Computed properties of Au4In3Sn2Sb (P3m1)

The starting structure is a calculated one, made by putting other elements into a structure from the Materials Project or the Crystallography Open Database and relaxing it with the learned potential PET-OMat.

Method
Structure relaxed by r2SCAN in the program VASP. Relaxed separately: PBEsol (VASP) and the machine-learned potential SevenNet-l3i5.

Computing times, on virtual CPUs of a shared Intel Xeon server
Method | k-points | One run
r2SCAN (VASP) | 8×8×2 | not given
r2SCAN (GPAW) | 8×8×2 | 11 min on 8 CPUs
PBEsol (VASP) | 8×8×2 | not given
MS0 (VASP) | 8×8×2 | not given
SCAN (VASP) | 8×8×2 | not given
SevenNet-l3i5 | n/a | under 1 s on 1 CPU
One run is the wall time to compute the 10-atom cell from scratch, at fixed geometry with those k-points, plus any analysis of its bands, orbitals and charges, which differs between methods.

The density of states is a broadened average over interpolated bands, and can be 20% or more from the value at the Fermi level itself.

Structure
The crystal is trigonal (P3m1). Its primitive cell in extended XYZ format, in Å:
10
Lattice="4.5469 0 0 -2.2734 3.9377 0 0 0 13.3286" pbc="T T T"
In 0 0 5.73
In 0 0 10.476
In 0 2.625 12.348
Sn 0 2.625 3.804
Sn 2.273 1.313 1.325
Sb 2.273 1.313 8.107
Au 0 0 13.325
Au 0 0 2.865
Au 0 2.625 6.631
Au 0 2.625 9.519

Properties
Property | Method and value
Formation energy (eV/atom) | r2SCAN gives −0.176, PBEsol gives −0.190, SevenNet-l3i5 gives −0.184
Volume per atom (Å³) | r2SCAN gives 23.86, PBEsol gives 23.34, SevenNet-l3i5 gives 24.89
Bulk modulus (GPa) | SevenNet-l3i5 gives 64
Density of states at E_F (states/eV per atom) | r2SCAN gives 0.33, PBEsol gives 0.35

It has no band gap in r2SCAN.

Stability
At 0 K, SevenNet-l3i5 finds no imaginary vibration in a supercell of 40 atoms.